Relaxed structures: Cs2NaNbOF5

A uniaxial stress strained Cs2NaNbOF5 along [110]. Positive strain is tensile. Indices refer to the conventional cell of the ordered crystal (I4mm). On the cubic axes of the simpler crystal in which O and F aren't told apart, [110] is of the type <100>. The atoms and the rest of the lattice relaxed, so that the only stress is the imposed one.

Cs2NaNbOF5 (I4mm), relaxed in PBEsol (GPAW):
{"group": "I4mm", "cell": {"a": 6.25, "c": 8.643}, "sites": [["Cs", "4b", 0, 0.5, 0.0006], ["F", "2a", 0, 0, 0.4786], ["F", "8c", 0.2328, 0.2328, 0.2563], ["Na", "2a", 0, 0, 0.7525], ["Nb", "2a", 0, 0, 0.2323], ["O", "2a", 0, 0, 0.0282]]}

Cs2NaNbOF5 (I4mm), -1% uniaxial strain along [110], relaxed in r2SCAN (VASP):
{"group": "Fmm2", "cell": {"a": 8.838, "b": 8.957, "c": 8.757}, "sites": [["Cs", "8b", 0.25, 0.25, 0.0004], ["F", "4a", 0, 0, 0.4777], ["F", "8c", 0, 0.2321, 0.2562], ["F", "8d", 0.2348, 0, 0.2565], ["Na", "4a", 0, 0, 0.7518], ["Nb", "4a", 0, 0, 0.2326], ["O", "4a", 0, 0, 0.0297]]}

Cs2NaNbOF5 (I4mm), -1% uniaxial strain along [110], relaxed in PBEsol (GPAW):
{"group": "Fmm2", "cell": {"a": 8.751, "b": 8.866, "c": 8.67}, "sites": [["Cs", "8b", 0.25, 0.25, 0.0005], ["F", "4a", 0, 0, 0.478], ["F", "8c", 0, 0.2322, 0.256], ["F", "8d", 0.2346, 0, 0.2565], ["Na", "4a", 0, 0, 0.7527], ["Nb", "4a", 0, 0, 0.2323], ["O", "4a", 0, 0, 0.0288]]}

Cs2NaNbOF5 (I4mm), -0.5% uniaxial strain along [110], relaxed in r2SCAN (VASP):
{"group": "Fmm2", "cell": {"a": 8.882, "b": 8.943, "c": 8.741}, "sites": [["Cs", "8b", 0.25, 0.25, 0.0004], ["F", "4a", 0, 0, 0.478], ["F", "8c", 0, 0.2324, 0.2562], ["F", "8d", 0.2338, 0, 0.2564], ["Na", "4a", 0, 0, 0.7518], ["Nb", "4a", 0, 0, 0.2326], ["O", "4a", 0, 0, 0.0294]]}

Cs2NaNbOF5 (I4mm), -0.5% uniaxial strain along [110], relaxed in PBEsol (GPAW):
{"group": "Fmm2", "cell": {"a": 8.795, "b": 8.852, "c": 8.656}, "sites": [["Cs", "8b", 0.25, 0.25, 0.0006], ["F", "4a", 0, 0, 0.4783], ["F", "8c", 0, 0.2325, 0.2562], ["F", "8d", 0.2337, 0, 0.2564], ["Na", "4a", 0, 0, 0.7526], ["Nb", "4a", 0, 0, 0.2323], ["O", "4a", 0, 0, 0.0285]]}

Cs2NaNbOF5 (I4mm), +0.5% uniaxial strain along [110], relaxed in r2SCAN (VASP):
{"group": "Fmm2", "cell": {"a": 8.911, "b": 8.972, "c": 8.719}, "sites": [["Cs", "8b", 0.25, 0.25, 0.4997], ["F", "4a", 0, 0, 0.5216], ["F", "8c", 0, 0.2318, 0.7439], ["F", "8d", 0.2332, 0, 0.7437], ["Na", "4a", 0, 0, 0.2472], ["Nb", "4a", 0, 0, 0.7675], ["O", "4a", 0, 0, 0.9712]]}

Cs2NaNbOF5 (I4mm), +0.5% uniaxial strain along [110], relaxed in PBEsol (GPAW):
{"group": "Fmm2", "cell": {"a": 8.825, "b": 8.883, "c": 8.63}, "sites": [["Cs", "8b", 0.25, 0.25, 0.4994], ["F", "4a", 0, 0, 0.5211], ["F", "8c", 0, 0.2318, 0.7438], ["F", "8d", 0.2331, 0, 0.7436], ["Na", "4a", 0, 0, 0.2476], ["Nb", "4a", 0, 0, 0.7677], ["O", "4a", 0, 0, 0.9721]]}

Cs2NaNbOF5 (I4mm), +1% uniaxial strain along [110], relaxed in r2SCAN (VASP):
{"group": "Fmm2", "cell": {"a": 8.897, "b": 9.016, "c": 8.706}, "sites": [["Cs", "8b", 0.25, 0.25, 0.4996], ["F", "4a", 0, 0, 0.5213], ["F", "8c", 0, 0.2308, 0.744], ["F", "8d", 0.2335, 0, 0.7437], ["Na", "4a", 0, 0, 0.2472], ["Nb", "4a", 0, 0, 0.7675], ["O", "4a", 0, 0, 0.9715]]}

Cs2NaNbOF5 (I4mm), +1% uniaxial strain along [110], relaxed in PBEsol (GPAW):
{"group": "Fmm2", "cell": {"a": 8.812, "b": 8.928, "c": 8.618}, "sites": [["Cs", "8b", 0.25, 0.25, 0.4994], ["F", "4a", 0, 0, 0.5208], ["F", "8c", 0, 0.2308, 0.7439], ["F", "8d", 0.2334, 0, 0.7435], ["Na", "4a", 0, 0, 0.2476], ["Nb", "4a", 0, 0, 0.7677], ["O", "4a", 0, 0, 0.9724]]}

Cs2NaNbOF5 (I4mm), +1% uniaxial strain along [110], other dimensions held, relaxed in r2SCAN (VASP):
{"group": "Fmm2", "cell": {"a": 8.927, "b": 9.016, "c": 8.728}, "sites": [["Cs", "8b", 0.25, 0.25, 0.4996], ["F", "4a", 0, 0, 0.5216], ["F", "8c", 0, 0.2309, 0.7438], ["F", "8d", 0.2329, 0, 0.7435], ["Na", "4a", 0, 0, 0.2483], ["Nb", "4a", 0, 0, 0.7675], ["O", "4a", 0, 0, 0.971]]}

Cs2NaNbOF5 (I4mm), +1% uniaxial strain along [110], other dimensions held, relaxed in PBEsol (GPAW):
{"group": "Fmm2", "cell": {"a": 8.839, "b": 8.928, "c": 8.642}, "sites": [["Cs", "8b", 0.25, 0.25, 0.4994], ["F", "4a", 0, 0, 0.5213], ["F", "8c", 0, 0.2309, 0.7439], ["F", "8d", 0.2328, 0, 0.7436], ["Na", "4a", 0, 0, 0.2475], ["Nb", "4a", 0, 0, 0.7677], ["O", "4a", 0, 0, 0.9718]]}
